Relaxed structures: CdZn2O3

In CdZn2O3, one O atom in 18 (site 1 of 3) was replaced by N, F or S. All runs used one cell of 36 atoms, in which the atoms and the lattice relaxed.

CdZn2O3 (Cc), relaxed in r2SCAN:
{"group": "Cc", "cell": {"a": 5.761, "b": 10.081, "c": 5.713, "beta": 108.56}, "sites": [["Cd", "4a", 0.0001, 0.0876, 0.0012], ["O", "4a", 0.3572, 0.4014, 0.0983], ["O", "4a", 0.3596, 0.2329, 0.6271], ["O", "4a", 0.4013, 0.0811, 0.1297], ["Zn", "4a", 0.4984, 0.2442, 0.9933], ["Zn", "4a", 0.4997, 0.0824, 0.4945]]}

CdZn2O3 (Cc), relaxed in PBEsol:
{"group": "Cc", "cell": {"a": 5.753, "b": 10.053, "c": 5.709, "beta": 108.69}, "sites": [["Cd", "4a", 0.0001, 0.0873, 0.001], ["O", "4a", 0.3574, 0.4017, 0.0987], ["O", "4a", 0.3601, 0.2334, 0.6271], ["O", "4a", 0.4009, 0.0811, 0.1295], ["Zn", "4a", 0.4986, 0.2443, 0.9933], ["Zn", "4a", 0.4994, 0.0825, 0.4945]]}

CdZn2O3 (Cc), relaxed in r2SCAN+D3(BJ)-ATM:
{"group": "Cc", "cell": {"a": 5.746, "b": 10.062, "c": 5.696, "beta": 108.52}, "sites": [["Cd", "4a", 0.0002, 0.0876, 0.0015], ["O", "4a", 0.3572, 0.4014, 0.0983], ["O", "4a", 0.3594, 0.2328, 0.627], ["O", "4a", 0.4014, 0.0811, 0.1296], ["Zn", "4a", 0.4985, 0.2442, 0.9932], ["Zn", "4a", 0.4997, 0.0824, 0.4945]]}

N substituting for O (site 1 of 3) in CdZn2O3 (Cc), 1 in 18, spin-polarized, relaxed in r2SCAN:
36
Lattice="1.0183 -5.0655 5.4119 0.9963 5.0425 5.3947 -7.6272 0.0073 5.4556" pbc="T T T"
O 0.036 1.006 2.195
Cd -0.933 -0.895 2.702
O -3.918 0.837 4.712
O -0.82 2.723 4.728
O -0.86 -1.001 4.885
Zn -1.853 -2.596 5.44
Cd -1.834 0.892 5.388
Zn -4.672 -0.82 5.495
O -1.763 -2.716 7.427
N -4.935 -0.818 7.445
O 0.878 -0.83 7.417
O 1.098 2.329 7.436
O -2.019 4.224 7.402
O -4.673 2.372 7.454
O -1.814 0.988 7.577
Cd -2.789 -0.9 8.074
Zn 0.06 0.814 8.144
Zn -2.828 2.574 8.142
Zn -2.812 -4.234 8.153
Zn -5.665 -2.456 8.197
Zn 0.071 -2.47 8.156
Zn -5.708 0.808 8.176
O -0.054 0.793 10.117
O -2.693 2.682 10.118
O -5.588 -2.387 10.197
O -5.826 0.828 10.165
O -2.759 -1.004 10.256
O -5.569 4.048 10.365
Zn -0.888 -0.845 10.843
Cd -3.738 0.885 10.836
Cd -6.601 -4.196 10.881
Zn -3.738 -2.6 10.883
Zn -6.608 -0.842 10.892
Zn -6.611 2.471 10.912
O -3.695 0.96 13.02
Cd -4.675 -0.903 13.582

N substituting for O (site 1 of 3) in CdZn2O3 (Cc), 1 in 18, spin-polarized, relaxed in PBEsol:
36
Lattice="1.0241 -5.0237 5.4122 1.0158 5.018 5.4086 -7.6011 0.0043 5.4401" pbc="T T T"
O 0.065 1.001 2.195
Cd -0.924 -0.879 2.708
O -3.913 0.82 4.701
O -0.814 2.688 4.734
O -0.848 -0.987 4.882
Zn 1.024 -0.835 5.44
Cd -1.848 0.877 5.411
Zn -1.855 -2.566 5.452
Zn -4.694 -0.825 5.504
Zn 1.02 2.458 5.461
O -1.736 -2.673 7.434
N -4.864 -0.81 7.428
O 0.904 -0.815 7.418
O -4.632 2.349 7.446
O 1.127 2.333 7.44
O -1.979 4.207 7.414
O -1.77 0.986 7.588
Zn -2.787 -4.188 8.147
Cd -2.813 -0.874 8.099
Zn -2.792 2.562 8.149
Zn -5.634 -2.416 8.175
Zn 0.088 -2.444 8.167
Zn -5.656 0.785 8.17
Zn 0.09 0.821 8.159
O -0.021 0.809 10.13
O -2.666 2.674 10.119
O -5.555 -2.367 10.175
O -5.784 0.828 10.155
O -2.712 -0.99 10.287
O -5.558 4.028 10.314
Cd -3.707 0.884 10.832
Cd -6.57 -4.165 10.871
Zn -3.71 -2.577 10.875
Zn -0.849 -0.828 10.856
O -3.646 0.981 13.01
Cd -4.628 -0.88 13.554

F substituting for O (site 1 of 3) in CdZn2O3 (Cc), 1 in 18, relaxed in r2SCAN:
36
Lattice="1.046 -5.0591 5.4422 1.0427 5.0597 5.4434 -7.6419 0.0032 5.4461" pbc="T T T"
O 0.073 0.988 2.191
Cd -0.954 -0.886 2.73
O -3.923 0.835 4.736
O -0.79 2.714 4.748
O -0.837 -1.004 4.91
Zn -4.736 -0.836 5.266
Cd -1.823 0.891 5.419
Cd 1.029 -4.187 5.453
Zn -1.837 -2.593 5.469
Zn 1.026 -0.838 5.485
Zn 1.038 2.482 5.496
O -1.721 -2.705 7.461
F -4.885 -0.815 7.461
O 0.929 -0.817 7.464
O -4.628 2.351 7.475
O 1.159 2.369 7.479
O -1.987 4.239 7.458
O -1.769 1.003 7.611
Zn -2.767 -4.215 8.183
Zn 0.12 -2.466 8.205
Cd -2.651 -0.885 8.187
Zn 0.106 0.833 8.196
Zn -2.773 2.581 8.185
Zn -5.762 -2.615 8.292
Zn -5.76 1.009 8.285
O -5.55 -2.351 10.205
O -5.786 0.822 10.21
O -0.002 0.814 10.173
O -2.643 2.687 10.188
O -2.695 -1.009 10.349
O -5.575 4.064 10.362
Zn -3.705 -2.588 10.924
Zn -0.81 -0.838 10.922
Cd -3.687 0.874 10.884
O -3.603 1.02 13.072
Cd -4.629 -0.865 13.592

F substituting for O (site 1 of 3) in CdZn2O3 (Cc), 1 in 18, relaxed in PBEsol:
36
Lattice="1.0388 -5.0467 5.4338 1.0357 5.0475 5.4351 -7.6343 0.0031 5.4462" pbc="T T T"
O 0.069 0.983 2.183
Cd -0.953 -0.881 2.729
O -3.918 0.835 4.734
O -0.798 2.702 4.742
O -0.842 -0.998 4.901
Zn -4.734 -0.835 5.26
Cd 1.022 -4.177 5.443
Cd -1.827 0.886 5.414
Zn -1.84 -2.586 5.463
Zn 1.02 -0.836 5.477
Zn 1.029 2.477 5.487
O -1.729 -2.695 7.451
F -4.877 -0.814 7.457
O 0.922 -0.816 7.453
O -4.628 2.352 7.469
O 1.146 2.368 7.467
O -1.986 4.228 7.45
O -1.774 0.999 7.599
Zn -2.769 -4.206 8.176
Zn 0.112 -2.463 8.193
Cd -2.644 -0.88 8.184
Zn 0.1 0.832 8.185
Zn -2.776 2.574 8.178
Zn -5.762 -2.615 8.288
Zn -5.758 1.011 8.28
O -5.554 -2.349 10.199
O -5.784 0.82 10.203
O -0.01 0.812 10.16
O -2.652 2.673 10.177
O -2.702 -1.002 10.338
O -5.58 4.058 10.352
Zn -3.711 -2.58 10.914
Zn -0.817 -0.836 10.909
Cd -3.694 0.87 10.874
O -3.611 1.011 13.055
Cd -4.637 -0.862 13.581

S substituting for O (site 1 of 3) in CdZn2O3 (Cc), 1 in 18, relaxed in r2SCAN:
36
Lattice="1.058 -5.1018 5.4859 1.0477 5.0966 5.483 -7.6177 0.0063 5.4712" pbc="T T T"
O 0.05 1.031 2.266
Cd -0.888 -0.898 2.768
O -3.911 0.88 4.666
O -0.805 2.727 4.798
O -0.849 -1.002 4.948
Zn -4.718 -0.837 5.214
Zn -1.845 -2.609 5.487
Zn 1.026 -0.856 5.519
Cd -1.853 0.889 5.459
Cd 1.043 -4.276 5.577
Zn 1.033 2.516 5.579
O -1.676 -2.749 7.47
S -4.787 -0.811 7.491
O 0.873 -0.829 7.508
O -4.619 2.451 7.504
O -1.912 4.28 7.516
O -1.705 1.046 7.632
O 1.155 2.361 7.564
Zn -2.748 -4.244 8.174
Zn -2.753 2.606 8.175
Zn 0.121 -2.486 8.291
Cd -2.478 -0.887 8.308
Zn 0.13 0.846 8.277
Zn -5.7 -2.683 8.377
Zn -5.722 1.056 8.376
O -2.625 2.677 10.16
O -5.565 -2.439 10.346
O 0.025 0.816 10.26
O -5.788 0.859 10.336
O -5.605 4.086 10.341
O -2.646 -1.004 10.483
Cd -3.667 0.898 10.947
Zn -3.678 -2.61 10.988
Zn -0.763 -0.843 11.032
O -3.597 0.933 13.144
Cd -4.669 -0.887 13.646

S substituting for O (site 1 of 3) in CdZn2O3 (Cc), 1 in 18, relaxed in PBEsol:
36
Lattice="1.0481 -5.0833 5.4731 1.0388 5.0803 5.4721 -7.618 0.0065 5.4725" pbc="T T T"
O 0.045 1.028 2.257
Cd -0.893 -0.889 2.762
O -3.909 0.877 4.667
O -0.812 2.713 4.791
O -0.852 -0.994 4.936
Zn -4.719 -0.835 5.217
Zn -1.849 -2.597 5.48
Zn 1.022 -0.852 5.505
Cd -1.857 0.883 5.453
Cd 1.035 -4.261 5.561
Zn 1.025 2.51 5.568
O -1.69 -2.731 7.461
S -4.803 -0.808 7.482
O 0.869 -0.824 7.491
O -4.625 2.444 7.497
O 1.136 2.358 7.549
O -1.921 4.265 7.506
O -1.719 1.035 7.62
Zn -2.756 -4.228 8.165
Zn -2.762 2.595 8.167
Zn 0.105 -2.472 8.275
Cd -2.511 -0.882 8.295
Zn 0.116 0.841 8.263
Zn -5.712 -2.673 8.367
Zn -5.728 1.052 8.368
O 0.014 0.817 10.243
O -2.638 2.665 10.15
O -5.574 -2.432 10.332
O -5.791 0.858 10.324
O -5.613 4.077 10.331
O -2.66 -0.997 10.464
Cd -3.679 0.894 10.934
Zn -3.69 -2.6 10.973
Zn -0.777 -0.839 11.011
O -3.612 0.932 13.124
Cd -4.681 -0.882 13.63

S substituting for O (site 1 of 3) in CdZn2O3 (Cc), 1 in 18, relaxed in r2SCAN+D3(BJ)-ATM:
36
Lattice="1.0581 -5.0922 5.4721 1.0475 5.0866 5.469 -7.5935 0.0064 5.4528" pbc="T T T"
O 0.052 1.029 2.262
Cd -0.882 -0.897 2.759
O -3.899 0.879 4.651
O -0.799 2.722 4.785
O -0.845 -1.001 4.935
Zn -4.703 -0.835 5.196
Cd -1.846 0.887 5.441
Zn -1.838 -2.605 5.471
Zn 1.026 -0.855 5.505
Cd 1.043 -4.269 5.564
Zn 1.032 2.511 5.567
O -1.666 -2.745 7.449
S -4.768 -0.809 7.469
O 0.871 -0.828 7.489
O -4.602 2.446 7.482
O 1.158 2.355 7.545
O -1.903 4.272 7.496
O -1.695 1.046 7.61
Zn -2.736 -4.236 8.15
Zn -2.742 2.601 8.151
Zn 0.124 -2.481 8.271
Cd -2.463 -0.885 8.284
Zn 0.135 0.845 8.256
Zn -5.679 -2.678 8.354
Zn -5.7 1.054 8.353
O -2.612 2.672 10.132
O 0.03 0.814 10.233
O -5.545 -2.434 10.318
O -5.768 0.856 10.307
O -5.585 4.077 10.31
O -2.634 -1.002 10.455
Cd -3.651 0.896 10.914
Zn -3.662 -2.606 10.957
Zn -0.755 -0.841 11.003
O -3.58 0.931 13.107
Cd -4.651 -0.886 13.605
